Magnetic moments of Mn3Zn9Si (P63/mmc)

The starting structure is that of Mn3Al9Si (P63/mmc), with Al replaced by Zn.

VASP relaxed the atoms and the lattice in PBE, with PBE PAW potentials (Si, Mn_pv, Zn), a 520 eV cutoff, Gaussian smearing of 0.1 eV and 4×4×4 k-points along the computed cell's own vectors. The spins are collinear and spin–orbit coupling is left out, so no moment has an orbital part. An atom's moment is the part within a sphere round it, so the atoms' moments needn't add up to the cell's. In a test, such moments on V to Ni lay typically 0.2 to 0.4 μB from measured ordered moments. In a test, a search of spin orders like the one below ended with antiparallel spins for three in four known antiferromagnets, and with parallel ones for seven in eight ferromagnets.

Computing times, on virtual CPUs of a shared Intel Xeon server
Method | k-points | Work | Runs | Total CPU time
PBE (VASP) | 4×4×4 | 1 cell of 26 atoms, relaxed | 4 | 3.9 h
A total includes any relaxation, mostly from another method's geometry, and further runs for band edges, spin states, other properties or references, whose cells and meshes can differ.

The PBE formation energy is against the pure elements, each relaxed by the same method, and has no fitted corrections. In a test on known compounds, such values lay typically 0.05 eV per atom from measured enthalpies, and over 0.18 in one case of ten. It doesn't show whether the crystal is stable against other compounds.

The crystal is hexagonal (P63/mmc). Its 26-atom cell in fractional coordinates:
a, b, c = 7.739, 7.739, 7.226 Å; α, β, γ = 90°, 90°, 120°
Si 0 0 0.5
Si 0 0 0
Mn 0.774 0.887 0.75
Mn 0.113 0.887 0.75
Mn 0.887 0.774 0.25
Mn 0.226 0.113 0.25
Mn 0.887 0.113 0.25
Mn 0.113 0.226 0.75
Zn 0.7898 0.2102 0.9315
Zn 0.7898 0.2102 0.5685
Zn 0.2102 0.7898 0.0685
Zn 0.2102 0.4203 0.0685
Zn 0.5797 0.7898 0.0685
Zn 0.4203 0.2102 0.5685
Zn 0.4537 0.9073 0.75
Zn 0.5463 0.4537 0.25
Zn 0.9073 0.4537 0.25
Zn 0.7898 0.5797 0.5685
Zn 0.4537 0.5463 0.75
Zn 0.5463 0.0927 0.25
Zn 0.2102 0.4203 0.4315
Zn 0.0927 0.5463 0.75
Zn 0.4203 0.2102 0.9315
Zn 0.5797 0.7898 0.4315
Zn 0.2102 0.7898 0.4315
Zn 0.7898 0.5797 0.9315

Spin moments in μB, in the same order of atoms:
PBE: −0.09 −0.09 2.44 2.44 2.44 2.44 2.44 2.44 −0.02 −0.02 −0.02 −0.02 −0.02 −0.02 −0.03 −0.03 −0.03 −0.02 −0.03 −0.03 −0.02 −0.03 −0.02 −0.02 −0.02 −0.02

Property | Method and value
Net spin moment of the 26-atom cell | PBE gives 14.36 μB
Formation energy | PBE gives −0.024 eV/atom
Volume | PBE gives 14.41 Å³ per atom

In PBE the state given has parallel spins, and no gap or one of under 0.1 eV. Its spins started with sizes of 4 μB on Mn. The crystal was first relaxed from a start with parallel spins, and two other patterns of signs were then tried at that geometry. The first state is the one given. The nearest other had antiparallel spins that cancel, and lay 67 meV per atom of Mn above it. An order that wasn't tried may lie lower. The relaxation kept the symmetry of the atoms and their starting spins. Any distortions of under 0.02 Å were then averaged out.